Relaxed structures: Hf2Zr2CN3

In Hf2Zr2CN3, every Zr atom was replaced by Ti or Nb. Each began in the structure of Hf2Zr2CN3, and the atoms and the lattice relaxed within its symmetry.

Hf2Zr2CN3 (Pmmm), relaxed in PBEsol (VASP):
{"group": "Pmmm", "cell": {"a": 3.221, "b": 4.544, "c": 6.449}, "sites": [["C", "1d", 0.5, 0, 0.5], ["Hf", "1f", 0.5, 0.5, 0], ["Hf", "1h", 0.5, 0.5, 0.5], ["N", "1b", 0.5, 0, 0], ["N", "2r", 0, 0.5, 0.2463], ["Zr", "2q", 0, 0, 0.2528]]}

Hf2Zr2CN3 (Pmmm), relaxed in OFR2 (VASP):
{"group": "Pmmm", "cell": {"a": 3.231, "b": 4.556, "c": 6.469}, "sites": [["C", "1d", 0.5, 0, 0.5], ["Hf", "1f", 0.5, 0.5, 0], ["Hf", "1h", 0.5, 0.5, 0.5], ["N", "1b", 0.5, 0, 0], ["N", "2r", 0, 0.5, 0.2458], ["Zr", "2q", 0, 0, 0.2532]]}

Hf2Zr2CN3 (Pmmm), relaxed in LDA (SIESTA):
{"group": "Pmmm", "cell": {"a": 3.204, "b": 4.521, "c": 6.413}, "sites": [["C", "1d", 0.5, 0, 0.5], ["Hf", "1f", 0.5, 0.5, 0], ["Hf", "1h", 0.5, 0.5, 0.5], ["N", "1b", 0.5, 0, 0], ["N", "2r", 0, 0.5, 0.2464], ["Zr", "2q", 0, 0, 0.2528]]}

Hf2Ti2CN3 (Pmmm), relaxed in PBEsol (VASP):
{"group": "Pmmm", "cell": {"a": 3.103, "b": 4.398, "c": 6.219}, "sites": [["C", "1d", 0.5, 0, 0.5], ["Hf", "1f", 0.5, 0.5, 0], ["Hf", "1h", 0.5, 0.5, 0.5], ["N", "1b", 0.5, 0, 0], ["N", "2r", 0, 0.5, 0.2471], ["Ti", "2q", 0, 0, 0.2585]]}

Hf2Ti2CN3 (Pmmm), relaxed in OFR2 (VASP):
{"group": "Pmmm", "cell": {"a": 3.113, "b": 4.412, "c": 6.238}, "sites": [["C", "1d", 0.5, 0, 0.5], ["Hf", "1f", 0.5, 0.5, 0], ["Hf", "1h", 0.5, 0.5, 0.5], ["N", "1b", 0.5, 0, 0], ["N", "2r", 0, 0.5, 0.2468], ["Ti", "2q", 0, 0, 0.2589]]}

Hf2Ti2CN3 (Pmmm), relaxed in LDA (SIESTA):
{"group": "Pmmm", "cell": {"a": 3.084, "b": 4.372, "c": 6.178}, "sites": [["C", "1d", 0.5, 0, 0.5], ["Hf", "1f", 0.5, 0.5, 0], ["Hf", "1h", 0.5, 0.5, 0.5], ["N", "1b", 0.5, 0, 0], ["N", "2r", 0, 0.5, 0.2473], ["Ti", "2q", 0, 0, 0.2577]]}

Hf2Nb2CN3 (Pmmm), relaxed in PBEsol (VASP):
{"group": "Pmmm", "cell": {"a": 3.145, "b": 4.468, "c": 6.31}, "sites": [["C", "1d", 0.5, 0, 0.5], ["Hf", "1f", 0.5, 0.5, 0], ["Hf", "1h", 0.5, 0.5, 0.5], ["N", "1b", 0.5, 0, 0], ["N", "2r", 0, 0.5, 0.2483], ["Nb", "2q", 0, 0, 0.2626]]}

Hf2Nb2CN3 (Pmmm), relaxed in OFR2 (VASP):
{"group": "Pmmm", "cell": {"a": 3.156, "b": 4.486, "c": 6.329}, "sites": [["C", "1d", 0.5, 0, 0.5], ["Hf", "1f", 0.5, 0.5, 0], ["Hf", "1h", 0.5, 0.5, 0.5], ["N", "1b", 0.5, 0, 0], ["N", "2r", 0, 0.5, 0.2476], ["Nb", "2q", 0, 0, 0.2637]]}

Hf2Nb2CN3 (Pmmm), relaxed in LDA (SIESTA):
{"group": "Pmmm", "cell": {"a": 3.131, "b": 4.446, "c": 6.279}, "sites": [["C", "1d", 0.5, 0, 0.5], ["Hf", "1f", 0.5, 0.5, 0], ["Hf", "1h", 0.5, 0.5, 0.5], ["N", "1b", 0.5, 0, 0], ["N", "2r", 0, 0.5, 0.2483], ["Nb", "2q", 0, 0, 0.2624]]}

Hf2Nb2CN3 (Pmmm), held on the lattice of Hf2Zr2CN3, relaxed in PBEsol (VASP):
{"group": "Pmmm", "cell": {"a": 3.221, "b": 4.544, "c": 6.449}, "sites": [["C", "1d", 0.5, 0, 0.5], ["Hf", "1f", 0.5, 0.5, 0], ["Hf", "1h", 0.5, 0.5, 0.5], ["N", "1b", 0.5, 0, 0], ["N", "2r", 0, 0.5, 0.2476], ["Nb", "2q", 0, 0, 0.2663]]}

Hf2Nb2CN3 (Pmmm), held on the lattice of Hf2Zr2CN3, relaxed in r2SCAN (VASP):
{"group": "Pmmm", "cell": {"a": 3.242, "b": 4.568, "c": 6.495}, "sites": [["C", "1d", 0.5, 0, 0.5], ["Hf", "1f", 0.5, 0.5, 0], ["Hf", "1h", 0.5, 0.5, 0.5], ["N", "1b", 0.5, 0, 0], ["N", "2r", 0, 0.5, 0.2443], ["Nb", "2q", 0, 0, 0.2722]]}

Hf2Nb2CN3 (Pmmm), held on the lattice of Hf2Zr2CN3, relaxed in OFR2 (VASP):
{"group": "Pmmm", "cell": {"a": 3.231, "b": 4.555, "c": 6.47}, "sites": [["C", "1d", 0.5, 0, 0.5], ["Hf", "1f", 0.5, 0.5, 0], ["Hf", "1h", 0.5, 0.5, 0.5], ["N", "1b", 0.5, 0, 0], ["N", "2r", 0, 0.5, 0.2465], ["Nb", "2q", 0, 0, 0.2681]]}

Hf2Nb2CN3 (Pmmm), held on the lattice of Hf2Zr2CN3, relaxed in LDA (SIESTA):
{"group": "Pmmm", "cell": {"a": 3.204, "b": 4.521, "c": 6.413}, "sites": [["C", "1d", 0.5, 0, 0.5], ["Hf", "1f", 0.5, 0.5, 0], ["Hf", "1h", 0.5, 0.5, 0.5], ["N", "1b", 0.5, 0, 0], ["N", "2r", 0, 0.5, 0.2477], ["Nb", "2q", 0, 0, 0.2659]]}
